ZrIr3B2 (P6/mmm)

ZrIr3B2 was derived from YCo3B2 (P6/mmm) by replacing Y by Zr, then replacing Co by Ir.

Structure relaxed by PBE in the program Quantum ESPRESSO. Relaxed separately: the machine-learned potential SevenNet-l3i5.

Computing times, on virtual CPUs of a shared server
Method | k-points | One run
PBE (Quantum ESPRESSO) | 9×9×12 | 2.1 min on 2 CPUs
r2SCAN (VASP) | 9×9×12 | not given
SevenNet-l3i5 | n/a | under 1 s on 1 CPU
One run is the wall time to compute the 6-atom cell from scratch, at fixed geometry with those k-points, plus any analysis of its bands, orbitals and charges, which differs between methods.

A machine-learned potential finds that this structure, once disturbed, distorts and gains at least 9 meV per atom. The density of states is a broadened average over interpolated bands, and can be 20% or more from the value at the Fermi level itself.

The crystal is hexagonal (P6/mmm). Its primitive cell in JSON:
{"lattice_angstrom": [[5.4215, 0.0, 0.0], [-2.7107, 4.6951, 0.0], [0.0, 0.0, 3.089]], "species": ["B", "B", "Ir", "Ir", "Ir", "Zr"], "fractional": [[0.3333, 0.6667, 0.0], [0.6667, 0.3333, 0.0], [0.5, 0.0, 0.5], [0.5, 0.5, 0.5], [0.0, 0.5, 0.5], [0.0, 0.0, 0.0]]}

Method | Formation energy (eV/atom) | Volume per atom (Å³) | Bulk modulus (GPa) | Density of states at E_F (states/eV per atom)
PBE | −0.581 | 13.10 | n/a | 0.38
SevenNet-l3i5 | −0.555 | 13.21 | 276 | n/a

It has no band gap in PBE, and the states at the Fermi level are mainly Ir d and Zr d.

At 0 K, SevenNet-l3i5 finds it unstable, with imaginary vibration at the zone centre (down to 27i cm⁻¹).